Ca2AgBiO4 (Pmc21)

This crystal was built from Mg2AgBiO4 (Pmc21; itself made from SrZnO2 by substitution) by replacing Mg by Ca.

How was it computed?
We optimised the atoms and lattice with plane-wave PBEsol in VASP, keeping the symmetry. For comparison we relaxed it with the machine-learned potential MACE-MPA-0.

Computing times, on virtual CPUs of a shared server
Method | k-points | One run
PBEsol (VASP) | 7×2×4 | 5.6 min on 2 CPUs
MACE-MPA-0 | n/a | under 1 s on 1 CPU
One run is the wall time to compute the 16-atom cell from scratch, at fixed geometry with those k-points, plus any analysis of its bands, orbitals and charges, which differs between methods.

A machine-learned potential finds that this structure, once disturbed, distorts and gains at least 97 meV per atom.

Where are the atoms?
{"space_group": "Pmc21 (No. 26)", "abc_angstrom": [3.328, 11.636, 5.963], "angles": [90, 90, 90], "sites": [["O", "2b", 0.5, 0.2306, 0.306], ["O", "2a", 0, 0.7359, 0.2281], ["O", "2b", 0.5, 0.0124, 0.6711], ["O", "2a", 0, 0.4807, 0.3035], ["Ca", "2b", 0.5, 0.6058, 0.04], ["Ca", "2a", 0, 0.1175, 0.454], ["Ag", "2a", 0, 0.367, 0.0359], ["Bi", "2b", 0.5, 0.1514, 0.9614]]}

Ca has 7 O at 2.30 to 2.81 Å; Ag has 3 O at 2.07 to 2.25 Å; Bi has 5 O at 2.25 to 2.53 Å.

What does the calculation predict?
Formation energy (eV/atom): PBEsol gives −1.766, MACE-MPA-0 gives −1.837
Volume per atom (Å³): PBEsol gives 14.43, MACE-MPA-0 gives 15.77

It has no band gap in PBEsol.

What is known of its stability?
At 0 K, MACE-MPA-0 finds it unstable, with imaginary vibration at the zone centre (down to 75i cm⁻¹).